Computed properties of Au2GeS3 (Cc)

Au2GeS3 was derived from Cu2GeS3 (Cc) by replacing Cu by Au.

Quantum ESPRESSO relaxed the cell in PBEsol, with GBRV 1.5 ultrasoft PBEsol pseudopotentials, cutoffs of 50 Ry for the orbitals and 400 Ry for the density, and Gaussian smearing of 0.02 eV. That geometry also served for the hybrid HSE06 (VASP). A copy was also relaxed with the machine-learned potential SevenNet-0.

Computing times, on virtual CPUs of a shared Intel Xeon server
Method | k-points | One run
PBEsol (Quantum ESPRESSO) | 4×4×4 | 2.9 min on 8 CPUs
r2SCAN+rVV10 (VASP) | 4×4×4 | not given
HSE06 (VASP) | 2×2×2 | not given
SevenNet-0 | n/a | under 1 s on 1 CPU
One run is the wall time to compute the 12-atom cell from scratch, at fixed geometry with those k-points, plus any analysis of its bands, orbitals and charges, which differs between methods.

The formation energy's elemental references include the S8 molecule.

Property | Method and value
Band gap (eV) | PBEsol gives 0.20, HSE06 gives 0.85
Formation energy (eV/atom) | PBEsol gives −0.074, SevenNet-0 gives −0.119
Volume per atom (Å³) | PBEsol gives 21.47, SevenNet-0 gives 25.09

In VASP, PBEsol gives a band gap of 0.31 eV.

At 0 K, SevenNet-0 finds a vibration that is very soft or unstable.

The crystal is monoclinic (Cc). Its primitive cell in POSCAR format:
Au2GeS3
1.0
3.3493 -5.977 0.1113
3.3493 5.977 0.1113
-1.9975 0 6.3675
S Au Ge
6 4 2
Direct
0.7345 0.2672 0.461
0.2672 0.7345 0.961
0.1211 0.9215 0.4781
0.9215 0.1211 0.9781
0.5898 0.4722 0.0319
0.4722 0.5898 0.5319
0.1612 0.9936 0.8801
0.7705 0.3451 0.8244
0.9936 0.1612 0.3801
0.3451 0.7705 0.3244
0.5907 0.7647 0.8896
0.7647 0.5907 0.3896

Ge has 4 S at 2.22 to 2.35 Å; Au has 4 S at 2.34 to 2.95 Å.